Orthorhombic HfWN2 from first principles

HfWN2 was modelled from VWN2 (Imm2; itself made from WN by substitution) by replacing V by Hf.

How was it computed?
Structure relaxed by PBE in the program Quantum ESPRESSO. Relaxed separately: the machine-learned potential SevenNet-0.

Computing times, on virtual CPUs of a shared server
Method | k-points | One run
PBE (Quantum ESPRESSO) | 14×14×14 | 2.4 min on 8 CPUs
r2SCAN+rVV10 (VASP) | 14×14×14 | not given
SevenNet-0 | n/a | under 1 s on 1 CPU
One run is the wall time to compute the 4-atom cell from scratch, at fixed geometry with those k-points, plus any analysis of its bands, orbitals and charges, which differs between methods.

The density of states is a broadened average over interpolated bands, and can be 20% or more from the value at the Fermi level itself.

What does the calculation predict?
Property | PBE | SevenNet-0
Formation energy (eV/atom) | −0.969 | −0.775
Volume per atom (Å³) | 11.07 | 11.17
Bulk modulus (GPa) | n/a | 330
Density of states at E_F (states/eV per atom) | 0.03 | n/a

It has no band gap in PBE, and the states at the Fermi level are mainly W d and Hf d.

What is known of its stability?
At 0 K, SevenNet-0 finds no imaginary vibration in a supercell of 32 atoms.

Where are the atoms?
The crystal is orthorhombic (Imm2). Its primitive cell in extended XYZ format, in Å:
4
Lattice="-1.4715 2.9079 2.5863 1.4715 -2.9079 2.5863 1.4715 2.9079 -2.5863" pbc="T T T"
N 0 1.406 1.736
N 1.471 1.502 -0.85
Hf 0 0 0.016
W 1.471 0 2.546